Relaxed structures: CuInW2O8

A uniaxial stress strained CuInW2O8 along [001]. Positive strain is tensile. Indices refer to the conventional cell of the ordered crystal (P2). The atoms and the rest of the lattice relaxed, so that the only stress is the imposed one.

CuInW2O8 (P2), -2% uniaxial strain along [001], relaxed in PBEsol (Quantum ESPRESSO) (doubtful):
{"group": "P2", "cell": {"a": 4.819, "b": 5.836, "c": 4.886, "beta": 90.89}, "sites": [["Cu", "1d", 0.5, 0.6983, 0.5], ["In", "1c", 0.5, 0.3347, 0], ["O", "2e", 0.2083, 0.8967, 0.686], ["O", "2e", 0.2182, 0.1006, 0.1825], ["O", "2e", 0.2486, 0.3681, 0.647], ["O", "2e", 0.2566, 0.6257, 0.155], ["W", "1a", 0, 0.8167, 0], ["W", "1b", 0, 0.168, 0.5]]}

CuInW2O8 (P2), -1% uniaxial strain along [001], relaxed in PBEsol (Quantum ESPRESSO) (doubtful):
{"group": "P2", "cell": {"a": 4.799, "b": 5.813, "c": 4.936, "beta": 91.06}, "sites": [["Cu", "1d", 0.5, 0.6954, 0.5], ["In", "1c", 0.5, 0.3348, 0], ["O", "2e", 0.2084, 0.8958, 0.6872], ["O", "2e", 0.218, 0.1019, 0.1836], ["O", "2e", 0.2495, 0.3683, 0.6465], ["O", "2e", 0.2571, 0.6261, 0.1541], ["W", "1a", 0, 0.8183, 0], ["W", "1b", 0, 0.1672, 0.5]]}

CuInW2O8 (P2), +1% uniaxial strain along [001], relaxed in PBEsol (Quantum ESPRESSO) (doubtful):
{"group": "P2", "cell": {"a": 4.76, "b": 5.767, "c": 5.036, "beta": 91.34}, "sites": [["Cu", "1d", 0.5, 0.689, 0.5], ["In", "1c", 0.5, 0.3352, 0], ["O", "2e", 0.2085, 0.8942, 0.6894], ["O", "2e", 0.2177, 0.1046, 0.1855], ["O", "2e", 0.2515, 0.3686, 0.6452], ["O", "2e", 0.2581, 0.6268, 0.152], ["W", "1a", 0, 0.8216, 0], ["W", "1b", 0, 0.1657, 0.5]]}

CuInW2O8 (P2), +2% uniaxial strain along [001], relaxed in PBEsol (Quantum ESPRESSO) (doubtful):
{"group": "P2", "cell": {"a": 4.745, "b": 5.748, "c": 5.086, "beta": 91.48}, "sites": [["Cu", "1d", 0.5, 0.6874, 0.5], ["In", "1c", 0.5, 0.3354, 0], ["O", "2e", 0.2082, 0.8932, 0.6904], ["O", "2e", 0.2173, 0.1059, 0.1865], ["O", "2e", 0.2523, 0.3682, 0.6447], ["O", "2e", 0.2586, 0.6273, 0.1507], ["W", "1a", 0, 0.8231, 0], ["W", "1b", 0, 0.1647, 0.5]]}

CuInW2O8 (P2), +2% uniaxial strain along [001], other dimensions held, relaxed in PBEsol (Quantum ESPRESSO) (doubtful):
{"group": "P2", "cell": {"a": 4.779, "b": 5.789, "c": 5.086, "beta": 91.24}, "sites": [["Cu", "1d", 0.5, 0.6917, 0.5], ["In", "1c", 0.5, 0.336, 0], ["O", "2e", 0.206, 0.8932, 0.6896], ["O", "2e", 0.2165, 0.1058, 0.1858], ["O", "2e", 0.2514, 0.3652, 0.6451], ["O", "2e", 0.2578, 0.6284, 0.149], ["W", "1a", 0, 0.8227, 0], ["W", "1b", 0, 0.1645, 0.5]]}
